Relaxed structures: RuN2

In RuN2, every Ru atom was replaced by Ti or Ir. Each began in the structure of RuN2, and the atoms and the lattice relaxed within its symmetry.

RuN2 (Pnnm), relaxed in r2SCAN (VASP):
{"group": "Pnnm", "cell": {"a": 4.07, "b": 4.892, "c": 2.712}, "sites": [["N", "4g", 0.1221, 0.4086, 0], ["Ru", "2a", 0, 0, 0]]}

TiN2 (Pnnm), unstable to distortion according to a learned potential, relaxed in r2SCAN (VASP):
{"group": "Pnnm", "cell": {"a": 3.886, "b": 4.875, "c": 3.043}, "sites": [["N", "4g", 0.1437, 0.4097, 0], ["Ti", "2a", 0, 0, 0]]}

TiN2 (Pnnm), unstable to distortion according to a learned potential, relaxed in PBEsol (VASP):
{"group": "Pnnm", "cell": {"a": 3.899, "b": 4.846, "c": 3.002}, "sites": [["N", "4g", 0.1422, 0.4118, 0], ["Ti", "2a", 0, 0, 0]]}

IrN2 (Pnnm), unstable to distortion according to a learned potential, relaxed in r2SCAN (VASP):
{"group": "Pnnm", "cell": {"a": 4.069, "b": 4.91, "c": 2.774}, "sites": [["Ir", "2a", 0, 0, 0], ["N", "4g", 0.1286, 0.4088, 0]]}

IrN2 (Pnnm), unstable to distortion according to a learned potential, relaxed in PBEsol (VASP):
{"group": "Pnnm", "cell": {"a": 4.06, "b": 4.879, "c": 2.746}, "sites": [["Ir", "2a", 0, 0, 0], ["N", "4g", 0.1291, 0.4078, 0]]}

TiN2 (Pnnm), held on the lattice of RuN2, relaxed in r2SCAN (VASP):
{"group": "Pnnm", "cell": {"a": 4.07, "b": 4.892, "c": 2.712}, "sites": [["N", "4g", 0.1377, 0.4172, 0], ["Ti", "2a", 0, 0, 0]]}

TiN2 (Pnnm), held on the lattice of RuN2, relaxed in PBEsol (VASP):
{"group": "Pnnm", "cell": {"a": 4.062, "b": 4.86, "c": 2.671}, "sites": [["N", "4g", 0.1392, 0.4225, 0], ["Ti", "2a", 0, 0, 0]]}
